Relaxed structures: Y2Ni2BiSb

In Y2Ni2BiSb, every Ni atom was replaced by Pd or Pt. Each began in the structure of Y2Ni2BiSb, and the atoms and the lattice relaxed within its symmetry.

Y2Pt2BiSb (R3m), relaxed in PBEsol (VASP):
{"group": "R3m", "cell": {"a": 4.658, "c": 22.839}, "sites": [["Bi", "3a", 0, 0, 0.9998], ["Pt", "3a", 0, 0, 0.3774], ["Pt", "3a", 0, 0, 0.8729], ["Sb", "3a", 0, 0, 0.5], ["Y", "3a", 0, 0, 0.2492], ["Y", "3a", 0, 0, 0.7506]]}

Y2Pd2BiSb (R3m), held on the lattice of Y2Ni2BiSb, relaxed in PBEsol (VASP):
{"group": "R3m", "cell": {"a": 4.475, "c": 21.939}, "sites": [["Bi", "3a", 0, 0, 0.9996], ["Pd", "3a", 0, 0, 0.377], ["Pd", "3a", 0, 0, 0.8731], ["Sb", "3a", 0, 0, 0.5003], ["Y", "3a", 0, 0, 0.2494], ["Y", "3a", 0, 0, 0.7506]]}
